Relaxed structures: MgCd2Se3

In MgCd2Se3, one Se atom in 18 (site 2 of 6) was replaced by Cl or As. All runs used one cell of 36 atoms, in which the atoms and the lattice relaxed.

Cl substituting for Se (site 2 of 6) in MgCd2Se3 (P3m1), 1 in 18, spin-polarized, relaxed in PBE (VASP):
{"group": "P31m", "cell": {"a": 7.56, "c": 21.251}, "sites": [["Cd", "1a", 0, 0, 0.3401], ["Cd", "1a", 0, 0, 0.6671], ["Cd", "1a", 0, 0, 0.9835], ["Cd", "2b", "1/3", "2/3", 0.3392], ["Cd", "2b", "1/3", "2/3", 0.6667], ["Cd", "2b", "1/3", "2/3", 0.995], ["Cd", "3c", 0, 0.3475, 0.1702], ["Cl", "1a", 0, 0, 0.1226], ["Mg", "3c", 0, 0.3337, 0.5018], ["Mg", "3c", 0, 0.3343, 0.8283], ["Se", "1a", 0, 0, 0.4663], ["Se", "1a", 0, 0, 0.7947], ["Se", "2b", "1/3", "2/3", 0.1222], ["Se", "2b", "1/3", "2/3", 0.4658], ["Se", "2b", "1/3", "2/3", 0.7939], ["Se", "3c", 0, 0.3317, 0.2953], ["Se", "3c", 0, 0.3331, 0.6242], ["Se", "3c", 0, 0.337, 0.952]]}

As substituting for Se (site 2 of 6) in MgCd2Se3 (P3m1), 1 in 18, spin-polarized, relaxed in PBE (VASP):
{"group": "P31m", "cell": {"a": 7.498, "c": 21.308}, "sites": [["As", "1a", 0, 0, 0.1211], ["Cd", "1a", 0, 0, 0.3381], ["Cd", "1a", 0, 0, 0.668], ["Cd", "1a", 0, 0, 0.9984], ["Cd", "2b", "1/3", "2/3", 0.3391], ["Cd", "2b", "1/3", "2/3", 0.6673], ["Cd", "2b", "1/3", "2/3", 0.9964], ["Cd", "3c", 0, 0.3249, 0.1678], ["Mg", "3c", 0, 0.3328, 0.501], ["Mg", "3c", 0, 0.334, 0.8297], ["Se", "1a", 0, 0, 0.4642], ["Se", "1a", 0, 0, 0.7939], ["Se", "2b", "1/3", "2/3", 0.1236], ["Se", "2b", "1/3", "2/3", 0.465], ["Se", "2b", "1/3", "2/3", 0.7931], ["Se", "3c", 0, 0.3329, 0.623], ["Se", "3c", 0, 0.3339, 0.9517], ["Se", "3c", 0, 0.3346, 0.2943]]}
